Relaxed structures: EuTe

The amount of Yb in strained EuTe was varied, by putting it in place of one Eu atom in cells of 32, 16 and 8 atoms. In each cell the atoms and the lattice normal to the strained plane relaxed.

EuTe (I4/mmm), under -2% of biaxial strain in the (001) plane, spin-polarized, relaxed in PBE (VASP):
{"group": "I4/mmm", "cell": {"a": 4.517, "c": 6.534}, "sites": [["Eu", "2a", 0, 0, 0], ["Te", "2b", 0, 0, 0.5]]}

Yb substituting for Eu in EuTe (I4/mmm), under -2% of biaxial strain in the (001) plane, 25% Yb, spin-polarized, relaxed in PBE (VASP):
8
Lattice="-4.5168 -4.5168 0 4.5168 -4.5168 0 0 4.5168 6.4926" pbc="T T T"
Eu 0 -4.517 0
Te -2.258 -2.258 0
Te 2.258 -2.258 0
Yb 0 0 0
Eu -2.258 -2.258 3.246
Eu 2.258 -2.258 3.246
Te 0 0 3.201
Te 0 -4.517 3.292
